Relaxed structures: LaHfAu2Ga2

One point defect at a time was put into LaHfAu2Ga2: Ga vacancy; Hf-on-Ga antisite; Au vacancy. The perfect cell has 24 atoms. Its lattice was held, and the atoms relaxed.

LaHfAu2Ga2 (Amm2), relaxed in r2SCAN:
{"group": "Amm2", "cell": {"a": 7.283, "b": 4.455, "c": 7.717}, "sites": [["Au", "4c", 0.2911, 0, 0.3334], ["Ga", "4c", 0.305, 0, 0.6667], ["Hf", "2b", 0.5, 0, 0], ["La", "2a", 0, 0, 0.9998]]}

LaHfAu2Ga2 (Amm2), relaxed in PBEsol:
{"group": "Amm2", "cell": {"a": 7.137, "b": 4.439, "c": 7.689}, "sites": [["Au", "4c", 0.2906, 0, 0.3334], ["Ga", "4c", 0.3008, 0, 0.6667], ["Hf", "2b", 0.5, 0, 0], ["La", "2a", 0, 0, 0.9998]]}

LaHfAu2Ga2 (Amm2), relaxed in r2SCAN+SOC:
{"group": "Amm2", "cell": {"a": 7.315, "b": 4.437, "c": 7.686}, "sites": [["Au", "4c", 0.2939, 0, 0.3333], ["Ga", "4c", 0.3031, 0, 0.6667], ["Hf", "2b", 0.5, 0, 0.0001], ["La", "2a", 0, 0, 0.9999]]}

A neutral Ga vacancy in LaHfAu2Ga2 (Amm2), 24-atom cell, relaxed in r2SCAN:
23
Lattice="-4.4555 0 -7.2827 4.4555 0 -7.2827 4.4555 -7.7171 0" pbc="T T T"
La 2.228 -3.844 -14.549
Hf 4.541 -7.661 -10.978
Hf 2.228 -3.885 -10.936
Ga 2.228 -6.434 -9.597
Ga 0.006 -2.571 -9.548
Ga 4.449 -2.571 -9.548
Au -2.228 -1.283 -9.464
Au 2.228 -1.246 -9.459
Au -0.029 -5.168 -9.443
Au 4.484 -5.168 -9.443
Ga 6.683 -6.436 -8.987
La 0.039 -7.697 -7.252
La 4.416 -7.697 -7.252
La 2.228 -3.87 -7.286
Ga 6.683 -6.421 -5.18
Au 0.119 -5.201 -5.131
Au 4.336 -5.201 -5.131
Ga 0 -2.578 -5.081
Ga 4.455 -2.578 -5.081
Au 2.228 -1.288 -5.123
Au -2.228 -1.181 -5.141
Hf 4.37 -7.661 -3.695
Hf 2.228 -3.965 -3.674

A neutral Ga vacancy in LaHfAu2Ga2 (Amm2), 24-atom cell, relaxed in PBEsol:
23
Lattice="-4.4393 0 -7.1373 4.4393 0 -7.1373 4.4393 -7.6891 0" pbc="T T T"
Hf 4.506 -7.644 -10.748
Hf 2.22 -3.868 -10.729
Ga 2.22 -6.402 -9.394
Ga 0.012 -2.564 -9.32
Ga 4.428 -2.564 -9.32
Au -2.22 -1.276 -9.279
Au 2.22 -1.238 -9.251
Au -0.028 -5.15 -9.238
Au 4.468 -5.15 -9.238
Ga 6.659 -6.411 -8.791
La 0.059 -7.683 -7.113
La 4.38 -7.683 -7.113
La 2.22 -3.855 -7.146
La -2.22 -3.806 -7.127
Ga 6.659 -6.4 -5.141
Au 0.112 -5.182 -5.033
Au 4.327 -5.182 -5.033
Ga 0.008 -2.57 -5.009
Ga 4.431 -2.57 -5.009
Au 2.22 -1.279 -5.042
Au -2.22 -1.186 -5.036
Hf 4.373 -7.644 -3.611
Hf 2.22 -3.931 -3.585

A neutral Hf-on-Ga antisite in LaHfAu2Ga2 (Amm2), 24-atom cell, relaxed in r2SCAN:
24
Lattice="-4.4555 0 -7.2827 4.4555 0 -7.2827 4.4555 -7.7171 0" pbc="T T T"
Hf 4.424 -7.677 -10.884
Hf 2.228 -3.927 -10.846
Ga 6.683 -6.407 -9.458
Au 0.035 -5.175 -9.459
Au 4.42 -5.175 -9.459
Ga -0.038 -2.581 -9.499
Ga 4.493 -2.581 -9.499
Au 2.228 -1.284 -9.509
Au -2.228 -1.216 -9.414
Ga 2.228 -6.407 -8.802
La 6.683 -3.891 -7.271
La 2.228 -3.66 -7.307
La 0.143 -0.101 -7.316
La 4.313 -0.101 -7.316
Hf 2.228 -6.412 -5.594
Ga 6.683 -6.412 -5.47
Au -0.043 -5.153 -5.105
Au 4.499 -5.153 -5.105
Au -2.228 -1.289 -5.123
Ga -0.024 -2.583 -5.036
Ga 4.48 -2.583 -5.036
Au 2.228 -1.263 -5.047
Hf 4.487 -7.677 -3.601
Hf 2.228 -3.895 -3.631

A neutral Hf-on-Ga antisite in LaHfAu2Ga2 (Amm2), 24-atom cell, relaxed in PBEsol:
24
Lattice="-4.4393 0 -7.1373 4.4393 0 -7.1373 4.4393 -7.6891 0" pbc="T T T"
La 2.22 -3.852 -14.25
Hf 4.431 -7.654 -10.683
Hf 2.22 -3.888 -10.618
Ga -0.03 -2.567 -9.288
Ga 4.47 -2.567 -9.288
Au 2.22 -1.272 -9.303
Ga 6.659 -6.387 -9.236
Au 0.003 -5.138 -9.239
Au 4.436 -5.138 -9.239
Au -2.22 -1.256 -9.211
Ga 2.22 -6.402 -8.812
La 2.22 -3.671 -7.176
La 0.137 -0.082 -7.172
La 4.302 -0.082 -7.172
Hf 2.22 -6.416 -5.543
Ga 6.659 -6.388 -5.002
Au -0.026 -5.123 -5.047
Au 4.465 -5.123 -5.047
Ga -0.017 -2.573 -4.974
Ga 4.456 -2.573 -4.974
Au -2.22 -1.31 -5.046
Au 2.22 -1.272 -4.981
Hf 2.22 -3.88 -3.582
Hf 4.447 -7.654 -3.545

A neutral Au vacancy in LaHfAu2Ga2 (Amm2), 24-atom cell, relaxed in r2SCAN:
23
Lattice="-4.4555 0 -7.2827 4.4555 0 -7.2827 4.4555 -7.7171 0" pbc="T T T"
Ga 2.347 -6.357 -12.362
Hf 4.455 -7.674 -10.921
Hf 2.258 -3.877 -10.937
Ga 4.455 -2.592 -9.551
Ga 2.24 -6.42 -9.534
Ga 6.671 -6.42 -9.534
Ga 0 -2.574 -9.517
Au 0 -5.158 -9.409
Au -2.237 -1.279 -9.408
Au 2.237 -1.279 -9.408
Au 4.455 -5.148 -9.274
La -2.192 -3.843 -7.268
La 2.192 -3.843 -7.268
La 4.455 -0.014 -7.283
La 0 -0.046 -7.247
Au 4.455 -5.184 -5.166
Ga 2.109 -6.357 -5.079
Ga 0 -2.701 -5.092
Au -2.208 -1.263 -5.141
Au 2.208 -1.263 -5.141
Ga 4.455 -2.577 -5.046
Hf 4.455 -7.716 -3.658
Hf 2.197 -3.877 -3.654

A neutral Au vacancy in LaHfAu2Ga2 (Amm2), 24-atom cell, relaxed in PBEsol:
23
Lattice="-4.4393 0 -7.1373 4.4393 0 -7.1373 4.4393 -7.6891 0" pbc="T T T"
Ga 2.334 -6.337 -12.134
Hf 4.439 -7.645 -10.702
Hf 2.254 -3.864 -10.713
Ga 2.228 -6.4 -9.306
Ga 6.65 -6.4 -9.306
Ga 0 -2.563 -9.318
Ga 4.439 -2.577 -9.312
Au 0 -5.135 -9.23
Au -2.225 -1.275 -9.217
Au 2.225 -1.275 -9.217
Au 4.439 -5.13 -9.097
La -2.186 -3.828 -7.129
La 2.186 -3.828 -7.129
La 0 -0.042 -7.106
La 4.439 -0.01 -7.14
Au 4.439 -5.163 -5.076
Ga 2.105 -6.337 -4.997
Ga 0 -2.689 -4.999
Ga 4.439 -2.568 -4.988
Au -2.199 -1.26 -5.047
Au 2.199 -1.26 -5.047
Hf 2.185 -3.864 -3.576
Hf 0 -0.002 -3.579

A neutral Au vacancy in LaHfAu2Ga2 (Amm2), 24-atom cell, relaxed in r2SCAN+SOC:
23
Lattice="-4.4373 0 -7.3145 4.4373 0 -7.3145 4.4373 -7.6857 0" pbc="T T T"
Ga 2.339 -6.33 -12.423
Hf 4.437 -7.641 -10.968
Hf 2.249 -3.862 -10.986
Ga 2.233 -6.393 -9.567
Ga 6.642 -6.393 -9.567
Ga 4.437 -2.585 -9.589
Au 0 -5.138 -9.458
Ga 0 -2.565 -9.547
Au -2.227 -1.274 -9.47
Au 2.227 -1.274 -9.47
Au 4.437 -5.127 -9.314
La -2.188 -3.823 -7.303
La 2.188 -3.823 -7.303
La 0 -0.048 -7.274
La 4.437 -0.024 -7.322
Au 4.437 -5.161 -5.165
Ga 2.098 -6.33 -5.109
Ga 0 -2.689 -5.122
Ga 4.437 -2.565 -5.074
Au -2.201 -1.258 -5.148
Au 2.201 -1.258 -5.148
Hf 4.437 -7.683 -3.673
Hf 2.188 -3.862 -3.671
